Relaxed structures: UFeSi

The amount of Zr in UFeSi was varied, by putting it in place of one U atom in cells of 24 and 12 atoms. In each cell the atoms and the lattice relaxed.

Zr substituting for U in UFeSi (Pnma), 12.5% Zr, spin-polarized, relaxed in PBEsol (VASP):
24
Lattice="0.0203 3.9247 6.3759 0.0203 -3.9247 6.3759 7.0766 3.9247 0.0227" pbc="T T T"
Si 1.326 0.981 0.69
U 6.993 3.023 2.231
Fe 2.659 0.981 2.745
Fe 4.467 2.975 3.576
Si 2.175 -0.914 3.968
Si 2.175 2.876 3.968
U 0.043 0.981 4.185
Zr 3.675 0.981 5.324
U 3.617 4.906 5.378
Si 5.667 2.955 5.655
Fe 0.919 -0.973 5.998
Fe 0.919 2.935 5.998
Fe 6.157 0.981 6.707
Fe 6.264 4.906 6.808
Si 1.494 0.981 7.147
U 3.467 -1.224 7.411
U 3.467 3.186 7.411
U 7.013 2.864 8.607
Si 4.881 0.981 8.739
Si 5.059 4.906 8.929
Fe 2.597 0.981 9.233
Fe 4.487 2.912 9.952
U 0.198 0.981 10.604
Si 5.687 2.932 12.031

Zr substituting for U in UFeSi (Pnma), 25% Zr, spin-polarized, relaxed in PBEsol (VASP):
12
Lattice="0 3.9695 0 0.0675 0 6.4984 6.8845 0 0.0741" pbc="T T T"
Fe 5.972 0.992 0.374
Si 1.373 0.992 0.692
U 3.302 2.977 1.262
U 6.877 2.977 2.358
Si 4.875 0.992 2.506
Fe 2.508 0.992 2.814
Fe 4.447 2.977 3.63
Si 2.174 2.977 4.115
U 0.12 0.992 4.318
Zr 3.591 0.992 5.398
Si 5.503 2.977 5.836
Fe 0.969 2.977 6.133
